BaPbO2S (P4/mmm)

This crystal was derived from BaSnO2S (P4/mmm; itself made from BaSnO3 by substitution) by replacing Sn by Pb.

How was it computed?
GPAW relaxed the cell in PBE, with GPAW's PBE PAW data sets, plane waves to 800 eV, Gaussian smearing of 0.1 eV. A copy was also relaxed with the machine-learned potential MACE-MPA-0.

Computing times, on virtual CPUs of a shared server
Method | k-points | One run
PBE (GPAW) | 9×9×8 | 4 min on 2 CPUs
r2SCAN (VASP) | 9×9×8 | not given
MACE-MPA-0 | n/a | under 1 s on 1 CPU
One run is the wall time to compute the 5-atom cell from scratch, at fixed geometry with those k-points, plus any analysis of its bands, orbitals and charges, which differs between methods.

A machine-learned potential finds that this structure, once disturbed, distorts and gains at least 190 meV per atom. The density of states is a broadened average over interpolated bands, and can be 20% or more from the value at the Fermi level itself. The orbitals' densities at the program's own Fermi level add up to more than the PBE density of states. Two such values in three are over 10% too low, and some by half. The formation energy's elemental references include the S8 molecule.

Where are the atoms?
The crystal is tetragonal (P4/mmm). Its primitive cell in extended XYZ format, in Å:
5
Lattice="4.4281 0 0 0 4.4281 0 0 0 5.2332" pbc="T T T"
O 2.214 0 0
O 0 2.214 0
S 0 0 2.617
Pb 0 0 0
Ba 2.214 2.214 2.617

What does the calculation predict?
Formation energy (eV/atom): PBE gives −1.238, MACE-MPA-0 gives −1.396
Volume per atom (Å³): PBE gives 20.52, MACE-MPA-0 gives 20.47
Bulk modulus (GPa): MACE-MPA-0 gives 49
Density of states at E_F (states/eV per atom): PBE gives 0.28

It has no band gap in PBE, and the states at the Fermi level are mainly O p.

What is known of its stability?
At 0 K, MACE-MPA-0 finds it unstable, with imaginary vibration at the zone centre (down to 179i cm⁻¹).